Relaxed structures: SnGe7Se3Te5

In SnGe7Se3Te5, one Te atom in 10 (site 2 of 5) was replaced by P or S. All runs used one cell of 32 atoms, in which the atoms and the lattice relaxed.

SnGe7Se3Te5 (Pm), relaxed in r2SCAN:
{"group": "Pm", "cell": {"a": 8.861, "b": 4.129, "c": 12.446, "beta": 104.37}, "sites": [["Ge", "1a", 0.0101, 0, 0.9971], ["Ge", "1a", 0.5203, 0, 0.0114], ["Ge", "1a", 0.7543, 0, 0.5055], ["Ge", "1b", 0.1275, 0.5, 0.7661], ["Ge", "1b", 0.4165, 0.5, 0.2479], ["Ge", "1b", 0.6252, 0.5, 0.7676], ["Ge", "1b", 0.8916, 0.5, 0.2517], ["Se", "1a", 0.5985, 0, 0.2294], ["Se", "1b", 0.1883, 0.5, 0.9786], ["Se", "1b", 0.6963, 0.5, 0.9833], ["Sn", "1a", 0.2521, 0, 0.5002], ["Te", "1a", 0.0984, 0, 0.23], ["Te", "1a", 0.3347, 0, 0.7484], ["Te", "1a", 0.8284, 0, 0.7378], ["Te", "1b", 0.4854, 0.5, 0.4779], ["Te", "1b", 0.9622, 0.5, 0.4831]]}

SnGe7Se3Te5 (Pm), relaxed in PBEsol:
{"group": "Pm", "cell": {"a": 8.488, "b": 4.109, "c": 12.352, "beta": 107.89}, "sites": [["Ge", "1a", 0.1249, 0, 0.7647], ["Ge", "1a", 0.3996, 0, 0.245], ["Ge", "1a", 0.6249, 0, 0.7634], ["Ge", "1a", 0.873, 0, 0.244], ["Ge", "1b", 0.0105, 0.5, 0.9933], ["Ge", "1b", 0.5204, 0.5, 0.008], ["Ge", "1b", 0.7414, 0.5, 0.4934], ["Se", "1a", 0.2073, 0, 0.9865], ["Se", "1a", 0.7128, 0, 0.9891], ["Se", "1b", 0.5987, 0.5, 0.2373], ["Sn", "1b", 0.2428, 0.5, 0.499], ["Te", "1a", 0.4875, 0, 0.4848], ["Te", "1a", 0.9627, 0, 0.485], ["Te", "1b", 0.0974, 0.5, 0.2319], ["Te", "1b", 0.3475, 0.5, 0.7542], ["Te", "1b", 0.8387, 0.5, 0.7363]]}

P substituting for Te (site 2 of 5) in SnGe7Se3Te5 (Pm), 1 in 10, relaxed in r2SCAN:
32
Lattice="0 -8.1037 0 8.823 0 0.157 -3.362 4.0518 11.8834" pbc="T T T"
Ge 4.529 0 0.156
Se 4.398 -4.052 2.721
Te 0.07 -4.052 2.768
Te 0.074 0 2.766
Se 4.453 0 2.807
Ge 2.759 -6.077 2.979
Ge 2.759 -2.027 2.979
Ge 6.983 -6.091 3.111
Ge 6.983 -2.013 3.111
Te 2.644 -6.102 5.805
Te 2.644 -2.002 5.805
Te 6.886 -6.072 5.917
Te 6.886 -2.032 5.917
Sn 0.548 -4.052 6.009
Ge 4.892 -4.052 6.137
Ge 4.97 0 6.148
Sn 0.482 0 6.362
Te 4.79 -4.052 8.879
Te 4.892 0 8.911
Te 0.498 -4.052 8.956
P 0.396 0 9.025
Ge 2.903 -2.015 9.146
Ge -1.255 -1.806 9.111
Ge -1.255 1.806 9.111
Ge 2.903 2.015 9.146
Se -1.528 -1.993 11.692
Se 2.826 -2.028 11.746
Se -1.528 1.993 11.692
Se 2.826 2.028 11.746
Ge -3.189 -4.052 11.835
Ge -3.215 0 11.851
Ge 1.13 0 11.888

P substituting for Te (site 2 of 5) in SnGe7Se3Te5 (Pm), 1 in 10, relaxed in PBEsol:
32
Lattice="0 -8.0685 0 8.455 0 -0.1366 -3.6144 4.0343 11.7265" pbc="T T T"
Ge 4.365 0 -0.006
Se 4.155 -4.034 2.603
Ge 6.471 -6.074 2.708
Te -0.031 -4.034 2.714
Ge 6.471 -1.994 2.708
Se 4.181 0 2.692
Ge 2.456 -6.021 2.751
Ge 2.456 -2.047 2.751
Te -0.024 0 2.76
Te 2.327 -6.07 5.629
Te 6.389 -6.051 5.563
Te 2.327 -1.999 5.629
Te 6.389 -2.018 5.563
Ge 4.457 0 5.706
Sn 0.225 -4.034 5.836
Ge 4.426 -4.034 5.766
Sn 0.207 0 6.213
Te 4.416 -4.034 8.54
Te 4.461 0 8.524
Te 0.23 -4.034 8.796
Ge 2.492 -2.012 8.805
Ge 2.492 2.012 8.805
Ge -1.511 -1.789 8.936
P 0.198 0 8.888
Ge -1.511 1.789 8.936
Se 2.462 -2.017 11.467
Ge 0.716 0 11.534
Se 2.462 2.017 11.467
Se -1.754 -1.995 11.557
Ge -3.498 0 11.642
Se -1.754 1.995 11.557
Ge -3.482 -4.034 11.667

S substituting for Te (site 2 of 5) in SnGe7Se3Te5 (Pm), 1 in 10, relaxed in r2SCAN:
32
Lattice="0 -8.2015 0 8.842 0 0.1787 -3.3384 4.1007 11.9197" pbc="T T T"
Ge 4.568 -4.101 0.191
Ge 4.586 0 0.211
Te 0.111 -4.101 2.773
Se 4.501 -4.101 2.763
Te 0.136 0 2.799
Se 4.515 0 2.854
Ge 2.827 -6.179 3.019
Ge 2.827 -2.023 3.019
Ge 7.055 -6.154 3.152
Ge 7.055 -2.047 3.152
Te 2.685 -6.174 5.805
Te 2.685 -2.027 5.805
Te 6.887 -6.132 5.937
Te 6.887 -2.069 5.937
Sn 0.567 -4.101 6.019
Ge 4.906 -4.101 6.15
Sn 0.468 0 6.203
Ge 4.981 0 6.154
Te 4.808 -4.101 8.939
S 0.188 0 8.906
Te 4.9 0 8.946
Te 0.493 -4.101 8.984
Ge -1.36 -1.891 9.113
Ge -1.36 1.891 9.113
Ge 2.947 -2.069 9.252
Ge 2.947 2.069 9.252
Se -1.524 -2.003 11.696
Se -1.524 2.003 11.696
Ge -3.152 -4.101 11.899
Se 2.912 -2.078 11.852
Ge -3.205 0 11.893
Se 2.912 2.078 11.852

S substituting for Te (site 2 of 5) in SnGe7Se3Te5 (Pm), 1 in 10, relaxed in PBEsol:
32
Lattice="0 -8.1736 0 8.4434 0 -0.1389 -3.6125 4.0868 11.7444" pbc="T T T"
Ge 4.327 -4.087 -0.048
Ge 4.378 0 0.002
Se 4.192 -4.087 2.591
Ge 6.486 -6.14 2.739
Te -0.011 -4.087 2.713
Ge 6.486 -2.034 2.739
Se 4.204 0 2.694
Ge 2.473 -6.131 2.78
Ge 2.473 -2.043 2.78
Te 0.007 0 2.786
Te 2.351 -6.148 5.614
Te 6.369 -6.114 5.567
Te 6.369 -2.059 5.567
Te 2.351 -2.026 5.614
Ge 4.42 -4.087 5.742
Ge 4.467 0 5.676
Sn 0.246 -4.087 5.824
Sn 0.202 0 6.085
Te 4.411 -4.087 8.55
Te 4.43 0 8.521
Te 0.21 -4.087 8.806
Ge 2.502 -2.074 8.847
S 0.045 0 8.826
Ge 2.502 2.074 8.847
Ge -1.595 -1.861 8.946
Ge -1.595 1.861 8.946
Se 2.465 -2.049 11.498
Se 2.465 2.049 11.498
Se -1.767 -2.018 11.566
Se -1.767 2.018 11.566
Ge -3.464 -4.087 11.713
Ge -3.499 0 11.665
